Crystal record: In4SiC4 (P63mc)

This crystal was built from Al4SiC4 (P63mc) by replacing Al by In.

How was it computed?
The geometry is from r2SCAN (VASP, 520 eV cutoff) under symmetry constraints. Single-point runs followed with the hybrid HSE06 (VASP). Values from PBEsol (VASP) follow a separate relaxation.

Computing times, on virtual CPUs of a shared AMD EPYC server
Method | k-points | One run
r2SCAN (VASP) | 10×10×1 | not given
r2SCAN (GPAW) | 10×10×1 | 3.3 min on 8 CPUs
PBEsol (VASP) | 10×10×1 | not given
TASK (VASP) | 10×10×1 | not given
HSE06 (VASP) | 6×6×1 | not given
HSEsol (VASP) | 6×6×1 | not given
One run is the wall time to compute the 18-atom cell from scratch, at fixed geometry with those k-points, plus any analysis of its bands, orbitals and charges, which differs between methods.

The formation energy's elemental references include diamond-cubic C.

Where are the atoms?
The crystal is hexagonal (P63mc). Its primitive cell in POSCAR format:
In4SiC4
1.0
3.6011 0 0
-1.8006 3.1187 0
0 0 25.0362
C In Si
8 8 2
Direct
0 0 0.11
0 0 0.61
0 0 0.3432
0 0 0.8432
0.3333 0.6667 0.2069
0.6667 0.3333 0.7069
0.3333 0.6667 0.9784
0.6667 0.3333 0.4784
0 0 0.9935
0 0 0.4935
0.3333 0.6667 0.0913
0.6667 0.3333 0.5913
0.3333 0.6667 0.295
0.6667 0.3333 0.795
0.3333 0.6667 0.8895
0.6667 0.3333 0.3895
0 0 0.1842
0 0 0.6842

Si has 4 C at 1.86 to 2.16 Å.

What is known of its stability?
At 0 K, PBEsol finds no imaginary vibration at the zone centre. In r2SCAN it is unstable against its elements.

What does the calculation predict?
Property | r2SCAN | HSE06 | PBEsol
Band gap (eV) | 0.00 | 0.50 | 0.00
Formation energy (eV/atom) | 0.778 | n/a | 0.884
Volume per atom (Å³) | 15.62 | n/a | 15.38
Bulk modulus (GPa) | 113 | n/a | 114
Shear modulus (GPa) | 62 | n/a | 61
Debye temperature from elasticity (K) | 415 | n/a | 410

It has no band gap in r2SCAN.